Relaxed structures: RuAl

Films of RuAl with (110) faces were cut to different thicknesses. Each has the bulk's composition, and bare surfaces. The in-plane lattice was held at the bulk's, and all atoms relaxed.

The (110) surface of RuAl (Pm-3m), 4.2 Å film, relaxed in PBE (Quantum ESPRESSO):
4
Lattice="3.0036 0 0 0 4.2477 0 0 0 15.1236" pbc="T T F"
Ru 1.502 0 6.523
Al 0 2.124 6.506
Al 0 0 8.618
Ru 1.502 2.124 8.601

The (110) surface of RuAl (Pm-3m), 6.4 Å film, relaxed in PBE (Quantum ESPRESSO):
6
Lattice="3.0036 0 0 0 4.2477 0 0 0 17.2473" pbc="T T F"
Ru 1.502 0 6.533
Al 0 2.124 6.515
Al 0 0 8.624
Ru 1.502 2.124 8.624
Ru 1.502 0 10.714
Al 0 2.124 10.733

The (110) surface of RuAl (Pm-3m), 8.5 Å film, relaxed in PBE (Quantum ESPRESSO):
8
Lattice="3.0036 0 0 0 4.2477 0 0 0 19.3709" pbc="T T F"
Ru 1.502 0 6.52
Al 0 2.124 6.519
Al 0 0 8.623
Ru 1.502 2.124 8.643
Ru 1.502 0 10.728
Al 0 2.124 10.748
Al 0 0 12.852
Ru 1.502 2.124 12.851

The (110) surface of RuAl (Pm-3m), 10.6 Å film, relaxed in PBE (Quantum ESPRESSO):
10
Lattice="3.0036 0 0 0 4.2477 0 0 0 21.4946" pbc="T T F"
Ru 1.502 0 6.527
Al 0 2.124 6.517
Al 0 0 8.627
Ru 1.502 2.124 8.642
Ru 1.502 0 10.747
Al 0 2.124 10.747
Al 0 0 12.868
Ru 1.502 2.124 12.853
Ru 1.502 0 14.967
Al 0 2.124 14.977
